Computed properties of BaNiGe (P4/nmm)

BaNiGe was derived from CaNiGe (P4/nmm) by replacing Ca by Ba.

How was it computed?
r2SCAN: meta-GGA DFT (our DFT code), gave the structure
PBEsol: plane-wave DFT (our DFT code), relaxed for itself

Computing times, on virtual CPUs of a shared AMD EPYC server
Method | k-points | One run
r2SCAN (our DFT code) | 9×9×6 | 1.7 min on 1 CPU
PBEsol (our DFT code) | 9×9×6 | 49 s on 1 CPU
rSCAN (VASP) | 9×9×6 | not given
HSE06 (our DFT code) | 7×7×5 | 91 s on 6 CPUs
PBEsol+DMFT (w2dynamics) | 8×8×4 | not given
One run is the wall time to compute the 6-atom cell from scratch, at fixed geometry with those k-points, plus any analysis of its bands, orbitals and charges, which differs between methods. DMFT's k-points and times are for primitive cells, which can have fewer atoms, and one run covers its bands and all the iterations of its loop.

The cell's proportions changed by 46% as it relaxed. The properties listed below are for a state with no moment on Ni. The plasma energy is the unscreened one, from the bands' slopes on the Fermi surface, which was sampled on a fine grid of its own, and not on the k-mesh. It is not the plasmon's energy, which is shifted by transitions between bands. Among metals that have been measured, Drude fits to optical data mostly come within 10% of such values for simple and noble metals. They are up to about 40% lower for transition metals and their compounds, and lower still for strongly correlated ones. The mean over directions is a root mean square, and can be far from the value in any one direction: here the values in the basal plane and along c differ by a factor of up to 2.2. The resistivity is only the part that phonons cause in a perfect, ordered crystal, by the Boltzmann equation with harmonic phonons and no thermal expansion. In tests, half of 74 compounds measured 1.1 to 2 times r2SCAN's value, or 1.2 to 2.1 times PBEsol's, in part from their defects. A quarter measured more, carbides often several times as much, and a few about a third less than was computed. The mean over directions is the inverse of the mean conductivity, and is near a polycrystal's value.

Where are the atoms?
The crystal is tetragonal, P4/nmm (No. 129, origin choice 1), with a = 4.132 Å, c = 9.895 Å. Its sites are Ba 2c (1/2, 0, 0.283); Ni 2a (0, 0, 0); Ge 2c (0, 1/2, 0.114).

What does the calculation predict?
Property | Method and value
Formation energy (eV/atom) | r2SCAN gives −0.499, PBEsol gives −0.501
Volume per atom (Å³) | r2SCAN gives 28.15, PBEsol gives 26.61
Resistivity from phonons at 300 K (mean over directions), in μΩ cm | r2SCAN gives 40.6, PBEsol gives 47.2
Drude plasma energy (mean over directions), in eV | r2SCAN gives 3.49, PBEsol gives 3.39

It has no band gap in r2SCAN. It has none in HSE06 either. Dynamical mean-field theory (PBEsol+DMFT in w2dynamics; U = 8.5 eV and J = 0.93 eV on Ni d) describes the paramagnet at 600 K. Such results depend on U and J. The paramagnet is a Fermi liquid. It has a mass enhancement of 1.1 and no large unscreened d moment.

What has been measured?
A sample of this composition has been made, with a cell that fits Pnma (Hlukhyy et al., 2012).

What is known of its stability?
At 0 K, r2SCAN finds no imaginary vibration in a supercell of 108 atoms.